Crystal record: In4B3P7 (Imm2)

In4B3P7 was built from Al4B3As7 (Imm2; itself made from AlAs by substitution) by replacing As by P, then replacing Al by In.

How was it computed?
VASP relaxed the cell in r2SCAN, with PBE PAW potentials (B, P, In_d), a 520 eV cutoff, Gaussian smearing of 0.02 eV. That geometry also served for the hybrid HSE06 (VASP).

Computing times, on virtual CPUs of a shared AMD EPYC server
Method | k-points | One run
r2SCAN (VASP) | 7×7×7 | 3.7 min on 8 CPUs
r2SCAN+rVV10 (VASP) | 7×7×7 | 7 min on 8 CPUs
PBE0 (VASP) | 4×4×4 | 28 min on 16 CPUs
HSE06 (VASP) | 4×4×4 | 30 min on 16 CPUs
One run is the wall time to compute the 14-atom cell from scratch, at fixed geometry with those k-points, plus any analysis of its bands, orbitals and charges, which differs between methods.

The formation energy's elemental references include orthorhombic P.

What does the calculation predict?
Property | Method and value
Band gap (eV) | r2SCAN gives 0.63, HSE06 gives 1.11
Formation energy (eV/atom) | r2SCAN gives −0.111
Volume per atom (Å³) | r2SCAN gives 18.69
Harmonic-mean hole mass (m_e) | r2SCAN gives 0.21

In r2SCAN the gap is nearly direct; the valence edge is mainly P p; the conduction edge is mainly B p and P s. PBE0 typically makes a semiconductor's gap 0.5 eV too wide. The hybrid PBE0 in the program VASP disagrees on the band gap, giving 1.81 eV. PBEsol in the program VASP disagrees on the band gap, giving 0.30 eV. LMBJ in the program VASP has no result, as it failed a test of convergence.

What is known of its stability?
At 0 K, the machine-learned potential PET-MAD-S 1.6 finds no imaginary vibration in a supercell of 56 atoms.

Where are the atoms?
The crystal is orthorhombic (Imm2). Its primitive cell in extended XYZ format, in Å:
14
Lattice="-3.6647 0 0 0 0 -5.562 1.8324 -12.8362 -2.781" pbc="T T T"
B 0 -9.392 -5.592
B -1.832 0 -2.774
B -1.832 -3.444 -2.811
In -1.832 -10.999 -2.761
In 0 -1.837 -5.542
In 0 -5.501 -5.604
In -1.832 -7.335 -2.823
P -1.832 -9.197 -4.526
P 0 -11.118 -6.615
P 0 0 -1.696
P -1.832 -1.718 -3.834
P 0 -3.639 -1.745
P -1.832 -5.071 -3.954
P 0 -7.765 -6.735